Crystal record: BaMgCu2Si2 (P-3m1)

This crystal was built from BaCaCu2Si2 (P-3m1) by replacing Ca by Mg.

Method
Structure relaxed by r2SCAN in a DFT program. Relaxed separately: the hybrid HSE06.

Computing times, on virtual CPUs of a shared Intel Xeon server
Method | k-points | One run
r2SCAN | 11×11×5 | 2.4 min on 1 CPU
r2SCAN+SOC | 11×11×5 | 3.2 min on 2 CPUs
HSE06 | 9×9×4 | 3.5 min on 4 CPUs
HISS | 9×9×4 | 3.1 min on 4 CPUs
One run is the wall time to compute the 6-atom cell from scratch, at fixed geometry with those k-points, plus any analysis of its bands, orbitals and charges, which differs between methods.

The plasma energy is the unscreened one, from the bands' slopes on the Fermi surface, which was sampled on a fine grid of its own, and not on the k-mesh. It is not the plasmon's energy, which is shifted by transitions between bands. Among metals that have been measured, Drude fits to optical data mostly come within 10% of such values for simple and noble metals. They are up to about 40% lower for transition metals and their compounds, and lower still for strongly correlated ones. The mean over directions is a root mean square. The resistivity is only the part that phonons cause in a perfect, ordered crystal, by the Boltzmann equation with harmonic phonons and no thermal expansion. In tests, half of 74 compounds measured 1.1 to 2 times r2SCAN's value, or 1.2 to 2.1 times PBEsol's, in part from their defects. A quarter measured more, carbides often several times as much, and a few about a third less than was computed. The mean over directions is the inverse of the mean conductivity, and is near a polycrystal's value. HSE06 tends to make a metal's bands too wide and its moments too large, so a GGA is often nearer to measurement.

Properties
Property | Method and value
Formation energy (eV/atom) | r2SCAN gives −0.293, HSE06 gives −0.256
Volume per atom (Å³) | r2SCAN gives 19.53, HSE06 gives 19.76
Resistivity from phonons at 300 K (mean over directions), in μΩ cm | r2SCAN gives 26.1
Drude plasma energy (mean over directions), in eV | r2SCAN gives 4.57

It has no band gap in r2SCAN. It has none in HSE06 or HISS either.

Stability
At 0 K, r2SCAN finds no imaginary vibration in a supercell of 192 atoms.

Structure
The crystal is trigonal (P-3m1). Its primitive cell in POSCAR format:
BaMgCu2Si2
1.0
4.1879 0 0
-2.094 3.6269 0
0 0 7.7145
Si Mg Cu Ba
2 1 2 1
Direct
0.3333 0.6667 0.6918
0.6667 0.3333 0.3082
0 0 0.5
0.3333 0.6667 0.3481
0.6667 0.3333 0.6519
0 0 0